Relaxed structures: MoN

The amount of Br in MoN was varied, by putting it in place of one N atom in cells of 54, 36 and 16 atoms. In each cell the atoms and the lattice relaxed.

MoN (P-6m2), relaxed in revTPSS (VASP):
{"group": "P-6m2", "cell": {"a": 2.859, "c": 2.856}, "sites": [["Mo", "1a", 0, 0, 0], ["N", "1f", "2/3", "1/3", 0.5]]}

MoN (P-6m2), relaxed in HISS (our DFT code):
{"group": "P-6m2", "cell": {"a": 2.828, "c": 2.813}, "sites": [["Mo", "1a", 0, 0, 0], ["N", "1f", "2/3", "1/3", 0.5]]}

Br substituting for N in MoN (P-6m2), 3.7% Br, relaxed in r2SCAN (our DFT code):
{"group": "P3m1", "cell": {"a": 8.659, "c": 8.611}, "sites": [["Br", "1b", "1/3", "2/3", 0.8336], ["Mo", "3d", 0.2082, 0.4164, 0.0129], ["Mo", "3d", 0.2084, 0.4167, 0.6538], ["Mo", "3d", 0.2194, 0.1097, 0.3333], ["Mo", "3d", 0.2228, 0.4456, 0.3334], ["Mo", "3d", 0.2275, 0.1137, 0.6665], ["Mo", "3d", 0.2275, 0.1138, 0], ["Mo", "3d", 0.5557, 0.1114, 0.665], ["Mo", "3d", 0.5557, 0.1114, 0.0016], ["Mo", "3d", 0.5566, 0.1133, 0.3334], ["N", "1a", 0, 0, 0.1715], ["N", "1a", 0, 0, 0.4957], ["N", "1a", 0, 0, 0.8335], ["N", "1b", "1/3", "2/3", 0.1786], ["N", "1b", "1/3", "2/3", 0.4888], ["N", "1c", "2/3", "1/3", 0.1672], ["N", "1c", "2/3", "1/3", 0.5005], ["N", "1c", "2/3", "1/3", 0.8338], ["N", "6e", 0.3339, 0.0047, 0.833], ["N", "6e", 0.3363, 0.005, 0.4943], ["N", "6e", 0.3364, 0.0051, 0.1722]]}

Br substituting for N in MoN (P-6m2), 3.7% Br, relaxed in PBEsol (our DFT code):
{"group": "P3m1", "cell": {"a": 8.604, "c": 8.558}, "sites": [["Br", "1b", "1/3", "2/3", 0.8334], ["Mo", "3d", 0.2094, 0.4187, 0.0127], ["Mo", "3d", 0.2094, 0.4188, 0.654], ["Mo", "3d", 0.2203, 0.1102, 0.3333], ["Mo", "3d", 0.2226, 0.4451, 0.3333], ["Mo", "3d", 0.2261, 0.113, 0.6664], ["Mo", "3d", 0.2261, 0.113, 0.0002], ["Mo", "3d", 0.5556, 0.1113, 0.6653], ["Mo", "3d", 0.5557, 0.1113, 0.0014], ["Mo", "3d", 0.5567, 0.1134, 0.3333], ["N", "1a", 0, 0, 0.171], ["N", "1a", 0, 0, 0.4958], ["N", "1a", 0, 0, 0.8334], ["N", "1b", "1/3", "2/3", 0.1773], ["N", "1b", "1/3", "2/3", 0.4896], ["N", "1c", "2/3", "1/3", 0.1662], ["N", "1c", "2/3", "1/3", 0.5007], ["N", "1c", "2/3", "1/3", 0.8335], ["N", "6e", 0.3335, 0.0042, 0.8332], ["N", "6e", 0.3365, 0.005, 0.4946], ["N", "6e", 0.3365, 0.005, 0.172]]}

Br substituting for N in MoN (P-6m2), 5.56% Br, relaxed in r2SCAN (our DFT code):
{"group": "R3m", "cell": {"a": 8.709, "c": 17.285}, "sites": [["Br", "3a", 0, 0, 0.1951], ["Mo", "9b", 0.2088, 0.4176, 0.7721], ["Mo", "9b", 0.2097, 0.4194, 0.9515], ["Mo", "9b", 0.2188, 0.1094, 0.6115], ["Mo", "9b", 0.22, 0.44, 0.4441], ["Mo", "9b", 0.2216, 0.4432, 0.6093], ["Mo", "9b", 0.2217, 0.4435, 0.112], ["N", "3a", 0, 0, 0.0207], ["N", "3a", 0, 0, 0.373], ["N", "3a", 0, 0, 0.5332], ["N", "3a", 0, 0, 0.695], ["N", "3a", 0, 0, 0.8611], ["N", "18c", 0.0001, 0.3379, 0.1934], ["N", "18c", 0.007, 0.3375, 0.36]]}

Br substituting for N in MoN (P-6m2), 5.56% Br, relaxed in PBEsol (our DFT code):
{"group": "R3m", "cell": {"a": 8.65, "c": 17.185}, "sites": [["Br", "3a", 0, 0, 0.1948], ["Mo", "9b", 0.2097, 0.4194, 0.7721], ["Mo", "9b", 0.2106, 0.4212, 0.9513], ["Mo", "9b", 0.22, 0.11, 0.6113], ["Mo", "9b", 0.2206, 0.4412, 0.4441], ["Mo", "9b", 0.2217, 0.4434, 0.6093], ["Mo", "9b", 0.2219, 0.4438, 0.1122], ["N", "3a", 0, 0, 0.0216], ["N", "3a", 0, 0, 0.3715], ["N", "3a", 0, 0, 0.5319], ["N", "3a", 0, 0, 0.694], ["N", "3a", 0, 0, 0.8608], ["N", "18c", 0.0044, 0.3337, 0.527], ["N", "18c", 0.0066, 0.3369, 0.3604]]}

Br substituting for N in MoN (P-6m2), 5.56% Br, relaxed in HSE06 (our DFT code):
{"group": "R3m", "cell": {"a": 8.643, "c": 17.157}, "sites": [["Br", "3a", 0, 0, 0.8624], ["Mo", "9b", 0.2087, 0.4174, 0.439], ["Mo", "9b", 0.2091, 0.4182, 0.6181], ["Mo", "9b", 0.218, 0.109, 0.2781], ["Mo", "9b", 0.2195, 0.4389, 0.1108], ["Mo", "9b", 0.221, 0.4421, 0.7782], ["Mo", "9b", 0.2211, 0.4423, 0.2762], ["N", "3a", 0, 0, 0.0405], ["N", "3a", 0, 0, 0.2015], ["N", "3a", 0, 0, 0.3643], ["N", "3a", 0, 0, 0.5299], ["N", "3a", 0, 0, 0.6888], ["N", "18c", 0.0003, 0.338, 0.8594], ["N", "18c", 0.0081, 0.3385, 0.0258]]}

Br substituting for N in MoN (P-6m2), 12.5% Br, relaxed in r2SCAN (our DFT code):
{"group": "P3m1", "cell": {"a": 5.948, "c": 5.842}, "sites": [["Br", "1c", "2/3", "1/3", 0.7765], ["Mo", "1a", 0, 0, 0.4994], ["Mo", "1a", 0, 0, 0.9985], ["Mo", "3d", 0.0227, 0.5114, 0.4825], ["Mo", "3d", 0.0573, 0.5286, 0.0278], ["N", "1c", "2/3", "1/3", 0.2879], ["N", "3d", 0.1505, 0.3009, 0.2465], ["N", "3d", 0.1662, 0.3325, 0.7224]]}

Br substituting for N in MoN (P-6m2), 12.5% Br, relaxed in PBEsol (our DFT code):
{"group": "P3m1", "cell": {"a": 5.899, "c": 5.795}, "sites": [["Br", "1c", "2/3", "1/3", 0.772], ["Mo", "1a", 0, 0, 0.4998], ["Mo", "1a", 0, 0, 0.9991], ["Mo", "3d", 0.0229, 0.5114, 0.4823], ["Mo", "3d", 0.0529, 0.5264, 0.0249], ["N", "1c", "2/3", "1/3", 0.2825], ["N", "3d", 0.1512, 0.3024, 0.2476], ["N", "3d", 0.1667, 0.3334, 0.7274]]}

Br substituting for N in MoN (P-6m2), 12.5% Br, relaxed in revTPSS (VASP):
{"group": "P3m1", "cell": {"a": 5.932, "c": 5.848}, "sites": [["Br", "1a", 0, 0, 0.2299], ["Mo", "1c", "2/3", "1/3", 0.0031], ["Mo", "1c", "2/3", "1/3", 0.4984], ["Mo", "3d", 0.1788, 0.3576, 0.5191], ["Mo", "3d", 0.1932, 0.3863, 0.9741], ["N", "1a", 0, 0, 0.722], ["N", "3d", 0.001, 0.5005, 0.2708], ["N", "3d", 0.5166, 0.0331, 0.7515]]}

Br substituting for N in MoN (P-6m2), 12.5% Br, relaxed in HISS (our DFT code):
{"group": "P3m1", "cell": {"a": 5.892, "c": 5.751}, "sites": [["Br", "1c", "2/3", "1/3", 0.7739], ["Mo", "1a", 0, 0, 0.504], ["Mo", "1a", 0, 0, 0.9962], ["Mo", "3d", 0.0251, 0.5126, 0.4794], ["Mo", "3d", 0.061, 0.5305, 0.0262], ["N", "1c", "2/3", "1/3", 0.2815], ["N", "3d", 0.1481, 0.2963, 0.2499], ["N", "3d", 0.1662, 0.3323, 0.726]]}

Br substituting for N in MoN (P-6m2), 12.5% Br, relaxed in HSE06 (our DFT code):
{"group": "P3m1", "cell": {"a": 5.906, "c": 5.789}, "sites": [["Br", "1a", 0, 0, 0.2244], ["Mo", "1c", "2/3", "1/3", 0.0013], ["Mo", "1c", "2/3", "1/3", 0.4989], ["Mo", "3d", 0.1784, 0.3568, 0.5186], ["Mo", "3d", 0.1961, 0.3922, 0.9732], ["N", "1a", 0, 0, 0.7148], ["N", "3d", 0.5007, 0.0014, 0.2764], ["N", "3d", 0.5171, 0.0342, 0.7521]]}
